Relaxed structures: In3GaP3As

One point defect at a time was put into In3GaP3As: P vacancy (next to 1 Ga and 3 In); P vacancy (next to 4 In); Ga-on-As antisite. The perfect cell has 32 atoms. Its lattice was held, and the atoms relaxed.

In3GaP3As (Amm2), relaxed in r2SCAN+D3(BJ):
{"group": "Amm2", "cell": {"a": 4.119, "b": 8.218, "c": 11.645}, "sites": [["As", "2b", 0.5, 0, 0.6151], ["Ga", "2a", 0, 0, 0.4957], ["In", "2a", 0, 0, 0.9997], ["In", "4e", 0.5, 0.2463, 0.2523], ["P", "2b", 0.5, 0, 0.1243], ["P", "4d", 0, 0.2393, 0.3803]]}

A neutral P vacancy (next to 1 Ga and 3 In) in In3GaP3As (Amm2), 32-atom cell, spin-polarized, relaxed in r2SCAN:
31
Lattice="-8.2749 0 0 4.1375 -8.2534 0 0 0 11.7054" pbc="T T T"
Ga 0 -4.177 0.04
Ga -4.137 -4.153 0.08
P 0 -6.19 1.337
P -4.137 -2.181 1.44
P 0 -2.181 1.393
P -4.137 -6.114 1.461
In -2.008 -6.079 2.922
In 2.008 -6.079 2.922
In -6.236 -2.143 2.92
In -2.039 -2.143 2.92
As -2.034 -8.238 4.497
As 2.034 -8.238 4.497
P -1.928 -4.086 4.531
P 1.928 -4.086 4.531
Ga -4.137 -7.761 5.619
In -4.137 -4.018 5.768
Ga 0 -8.182 5.984
In 0 -3.749 6.365
P -4.137 -6.168 7.291
P 0 -6.206 7.302
P -4.137 -1.944 7.259
In -6.378 -2.236 8.518
In -1.897 -2.236 8.518
In -2.049 -6.305 8.806
In 2.049 -6.305 8.806
P -6.268 -0.189 10.145
P -2.007 -0.189 10.145
As -2.078 -4.175 10.367
As 2.078 -4.175 10.367
In -4.137 -0.134 11.579
In 0 -0.017 11.703

A neutral P vacancy (next to 1 Ga and 3 In) in In3GaP3As (Amm2), 32-atom cell, spin-polarized, relaxed in PBEsol:
31
Lattice="-8.2404 0 0 4.1202 -8.2262 0 0 0 11.6486" pbc="T T T"
Ga 0 -4.162 0.041
In 0 -0.011 0
Ga -4.12 -4.134 0.075
P 0 -6.176 1.328
P -4.12 -2.172 1.434
P 0 -2.17 1.385
P -4.12 -6.091 1.454
In -2 -6.063 2.91
In 2 -6.063 2.91
In -6.21 -2.141 2.906
In -2.03 -2.141 2.906
As -2.022 -8.218 4.473
As 2.022 -8.218 4.473
P -1.914 -4.076 4.515
P 1.914 -4.076 4.515
Ga -4.12 -7.75 5.608
In -4.12 -4.005 5.742
Ga 0 -8.157 5.957
In 0 -3.73 6.333
P -4.12 -1.939 7.235
P 0 -6.176 7.264
P -4.12 -6.137 7.265
In -6.373 -2.224 8.463
In -1.867 -2.224 8.463
In -2.039 -6.283 8.765
In 2.039 -6.283 8.765
P -6.245 -0.193 10.091
P -1.995 -0.193 10.091
As -2.066 -4.153 10.31
As 2.066 -4.153 10.31
In -4.12 -0.136 11.519

A neutral P vacancy (next to 1 Ga and 3 In) in In3GaP3As (Amm2), 32-atom cell, spin-polarized, relaxed in r2SCAN+D3(BJ):
31
Lattice="-8.2387 0 0 4.1194 -8.2183 0 0 0 11.6446" pbc="T T T"
Ga 0 -4.158 0.037
In 0 -0.014 0.001
Ga -4.119 -4.132 0.075
P 0 -6.169 1.324
P -4.119 -2.172 1.434
P 0 -2.172 1.385
P -4.119 -6.085 1.454
In -1.997 -6.056 2.909
In 1.997 -6.056 2.909
In -6.209 -2.136 2.906
In -2.03 -2.136 2.906
As -2.025 -8.207 4.476
As 2.025 -8.207 4.476
P -1.914 -4.071 4.513
P 1.914 -4.071 4.513
Ga -4.119 -7.739 5.598
In -4.119 -4.002 5.738
Ga 0 -8.146 5.954
In 0 -3.718 6.341
P -4.119 -1.934 7.226
P 0 -6.172 7.261
P -4.119 -6.142 7.257
In -6.363 -2.224 8.462
In -1.876 -2.224 8.462
In -2.039 -6.277 8.762
In 2.039 -6.277 8.762
P -6.244 -0.192 10.088
P -1.995 -0.192 10.088
As -2.068 -4.152 10.31
As 2.068 -4.152 10.31
In -4.119 -0.138 11.514

A neutral P vacancy (next to 4 In) in In3GaP3As (Amm2), 32-atom cell, spin-polarized, relaxed in r2SCAN:
{"group": "Cmm2", "cell": {"a": 8.275, "b": 16.507, "c": 11.705}, "sites": [["As", "2a", 0, 0, 0.3847], ["As", "2b", 0, 0.5, 0.3849], ["As", "4e", 0, 0.257, 0.8831], ["Ga", "4c", 0.25, 0.25, 0.0035], ["Ga", "4d", 0.2492, 0, 0.5054], ["In", "4c", 0.25, 0.25, 0.5047], ["In", "4d", 0.2367, 0.5, 0.985], ["In", "4e", 0, 0.1246, 0.2434], ["In", "4e", 0, 0.1255, 0.7458], ["In", "4e", 0, 0.3718, 0.2486], ["In", "4e", 0, 0.3985, 0.7647], ["P", "2a", 0, 0, 0.8732], ["P", "4e", 0, 0.2472, 0.3768], ["P", "8f", 0.2438, 0.3822, 0.6244], ["P", "8f", 0.247, 0.3714, 0.1154]]}

A neutral P vacancy (next to 4 In) in In3GaP3As (Amm2), 32-atom cell, spin-polarized, relaxed in PBEsol:
{"group": "Cmm2", "cell": {"a": 8.24, "b": 16.452, "c": 11.649}, "sites": [["As", "2a", 0, 0, 0.3849], ["As", "2b", 0, 0.5, 0.3849], ["As", "4e", 0, 0.2569, 0.883], ["Ga", "4c", 0.25, 0.25, 0.0038], ["Ga", "4d", 0.2495, 0, 0.5058], ["In", "4c", 0.25, 0.25, 0.505], ["In", "4d", 0.2327, 0.5, 0.9828], ["In", "4e", 0, 0.124, 0.2423], ["In", "4e", 0, 0.1252, 0.7456], ["In", "4e", 0, 0.3716, 0.2488], ["In", "4e", 0, 0.3991, 0.7667], ["P", "2a", 0, 0, 0.8739], ["P", "4e", 0, 0.2465, 0.3765], ["P", "8f", 0.2428, 0.3821, 0.6251], ["P", "8f", 0.2463, 0.3719, 0.1149]]}

A neutral P vacancy (next to 4 In) in In3GaP3As (Amm2), 32-atom cell, spin-polarized, relaxed in r2SCAN+D3(BJ):
{"group": "Cmm2", "cell": {"a": 8.239, "b": 16.437, "c": 11.645}, "sites": [["As", "2a", 0, 0, 0.3851], ["As", "2b", 0, 0.5, 0.385], ["As", "4e", 0, 0.257, 0.8831], ["Ga", "4c", 0.25, 0.25, 0.0036], ["Ga", "4d", 0.2494, 0, 0.5056], ["In", "4c", 0.25, 0.25, 0.505], ["In", "4d", 0.2344, 0.5, 0.9834], ["In", "4e", 0, 0.1242, 0.2427], ["In", "4e", 0, 0.1255, 0.7457], ["In", "4e", 0, 0.3718, 0.2487], ["In", "4e", 0, 0.3989, 0.7664], ["P", "2a", 0, 0, 0.8735], ["P", "4e", 0, 0.2468, 0.3766], ["P", "8f", 0.2429, 0.3822, 0.6249], ["P", "8f", 0.2467, 0.3717, 0.1149]]}

A neutral Ga-on-As antisite in In3GaP3As (Amm2), 32-atom cell, spin-polarized, relaxed in r2SCAN:
{"group": "Cmm2", "cell": {"a": 8.275, "b": 16.507, "c": 11.705}, "sites": [["As", "2a", 0, 0, 0.3874], ["As", "4e", 0, 0.2518, 0.8862], ["Ga", "2b", 0, 0.5, 0.3923], ["Ga", "4c", 0.25, 0.25, 0.0036], ["Ga", "4d", 0.2495, 0.5, 0.5099], ["In", "4c", 0.25, 0.25, 0.4989], ["In", "4d", 0.2483, 0, 0.9988], ["In", "4e", 0, 0.1251, 0.751], ["In", "4e", 0, 0.1282, 0.2496], ["In", "4e", 0, 0.3768, 0.7468], ["In", "4e", 0, 0.3791, 0.2393], ["P", "2a", 0, 0, 0.8738], ["P", "2b", 0, 0.5, 0.8751], ["P", "4e", 0, 0.2553, 0.3734], ["P", "8f", 0.2463, 0.1305, 0.1176], ["P", "8f", 0.2469, 0.121, 0.6216]]}

A neutral Ga-on-As antisite in In3GaP3As (Amm2), 32-atom cell, spin-polarized, relaxed in PBEsol:
{"group": "Cmm2", "cell": {"a": 8.24, "b": 16.452, "c": 11.649}, "sites": [["As", "2a", 0, 0, 0.3872], ["As", "4e", 0, 0.2519, 0.886], ["Ga", "2b", 0, 0.5, 0.3921], ["Ga", "4c", 0.25, 0.25, 0.0036], ["Ga", "4d", 0.2494, 0.5, 0.5094], ["In", "4c", 0.25, 0.25, 0.4988], ["In", "4d", 0.2484, 0, 0.9991], ["In", "4e", 0, 0.1252, 0.751], ["In", "4e", 0, 0.1282, 0.2495], ["In", "4e", 0, 0.3769, 0.7465], ["In", "4e", 0, 0.3795, 0.2401], ["P", "2a", 0, 0, 0.8738], ["P", "2b", 0, 0.5, 0.875], ["P", "4e", 0, 0.2553, 0.3732], ["P", "8f", 0.2467, 0.1305, 0.1179], ["P", "8f", 0.2468, 0.121, 0.6214]]}

A neutral Ga-on-As antisite in In3GaP3As (Amm2), 32-atom cell, spin-polarized, relaxed in r2SCAN+D3(BJ):
{"group": "Cmm2", "cell": {"a": 8.239, "b": 16.437, "c": 11.645}, "sites": [["As", "2a", 0, 0, 0.3874], ["As", "4e", 0, 0.2519, 0.8863], ["Ga", "2b", 0, 0.5, 0.3926], ["Ga", "4c", 0.25, 0.25, 0.0036], ["Ga", "4d", 0.2496, 0.5, 0.5097], ["In", "4c", 0.25, 0.25, 0.4988], ["In", "4d", 0.2482, 0, 0.9989], ["In", "4e", 0, 0.1253, 0.7511], ["In", "4e", 0, 0.1282, 0.2498], ["In", "4e", 0, 0.3768, 0.7467], ["In", "4e", 0, 0.3796, 0.2394], ["P", "2a", 0, 0, 0.8736], ["P", "2b", 0, 0.5, 0.8751], ["P", "4e", 0, 0.2555, 0.3732], ["P", "8f", 0.2462, 0.1305, 0.1177], ["P", "8f", 0.2468, 0.121, 0.6215]]}
